Relaxed structures: PbSnO3

In PbSnO3, every Pb atom was replaced by Ge, Sr or Ba. Each began in the structure of PbSnO3, and the atoms and the lattice relaxed within its symmetry.

PbSnO3 (Amm2), unstable to distortion according to a learned potential, relaxed in PBEsol (GPAW):
{"group": "Amm2", "cell": {"a": 4.069, "b": 5.781, "c": 5.83}, "sites": [["O", "2a", 0, 0, 0.5518], ["O", "4e", 0.5, 0.2306, 0.7911], ["Pb", "2a", 0, 0, 0.9615], ["Sn", "2b", 0.5, 0, 0.5114]]}

GeSnO3 (Amm2), unstable to distortion according to a learned potential, relaxed in PBEsol (GPAW):
{"group": "Amm2", "cell": {"a": 3.951, "b": 5.753, "c": 5.826}, "sites": [["Ge", "2a", 0, 0, 0.9108], ["O", "2a", 0, 0, 0.58], ["O", "4e", 0.5, 0.2166, 0.8063], ["Sn", "2b", 0.5, 0, 0.5036]]}

BaSnO3 (Cmmm), held on the lattice of PbSnO3, relaxed in PBEsol (GPAW):
{"group": "Cmmm", "cell": {"a": 5.781, "b": 5.83, "c": 4.069}, "sites": [["Ba", "2b", 0, 0.5, 0], ["O", "2a", 0, 0, 0], ["O", "4f", 0.25, 0.25, 0.5], ["Sn", "2d", 0, 0, 0.5]]}
